Relaxed structures: Mo4SSeTe6

Biaxial strain was applied to a sheet of Mo4SSeTe6 in its plane. Positive strain is tensile. Only the atoms relaxed in the strained cells.

A sheet of Mo4SSeTe6, -3% biaxial strain in its plane, relaxed in PBEsol:
12
Lattice="0 -5.9958 0 3.2564 0 0 0 0 23.2819" pbc="T T F"
Te 0 -2.762 6.081
Te 1.628 -5.736 6.491
Mo 1.628 -3.486 8.079
Mo 0 -1.136 8.213
S 0 -4.863 9.268
Te 1.628 -1.841 10.238
Te 1.628 -4.864 13.157
Te 0 -1.91 13.739
Mo 0 -4.221 15.187
Mo 1.628 -0.406 15.382
Te 1.628 -2.738 16.878
Se 0 -5.78 17.154

A sheet of Mo4SSeTe6, -1.5% biaxial strain in its plane, relaxed in PBEsol:
12
Lattice="0 -6.0886 0 3.3068 0 0 0 0 23.2819" pbc="T T F"
Te 0 -2.814 6.18
Te 1.653 -5.835 6.595
Mo 1.653 -3.55 8.157
Mo 0 -1.163 8.294
S 0 -4.947 9.307
Te 1.653 -1.886 10.295
Te 1.653 -4.93 13.093
Te 0 -1.927 13.707
Mo 0 -4.285 15.103
Mo 1.653 -0.392 15.309
Te 1.653 -2.768 16.762
Se 0 -5.86 17.064

A sheet of Mo4SSeTe6, +1.5% biaxial strain in its plane, relaxed in PBEsol:
12
Lattice="0 -6.274 0 3.4075 0 0 0 0 23.2819" pbc="T T F"
Te 0 -2.884 6.482
Te 1.704 -6.006 6.884
Mo 1.704 -3.671 8.417
Mo 0 -1.174 8.539
S 0 -5.093 9.483
Te 1.704 -1.943 10.484
Te 1.704 -5.096 12.87
Te 0 -1.982 13.567
Mo 0 -4.438 14.845
Mo 1.704 -0.395 15.066
Te 1.704 -2.867 16.441
Se 0 -6.036 16.788

A sheet of Mo4SSeTe6, +3% biaxial strain in its plane, relaxed in PBEsol:
12
Lattice="0 -6.3667 0 3.4578 0 0 0 0 23.2819" pbc="T T F"
Te 0 -2.926 6.572
Te 1.729 -6.099 6.971
Mo 1.729 -3.739 8.487
Mo 0 -1.188 8.602
S 0 -5.17 9.524
Te 1.729 -1.975 10.522
Te 1.729 -5.166 12.823
Te 0 -2.006 13.537
Mo 0 -4.506 14.779
Mo 1.729 -0.393 14.999
Te 1.729 -2.911 16.346
Se 0 -6.122 16.706
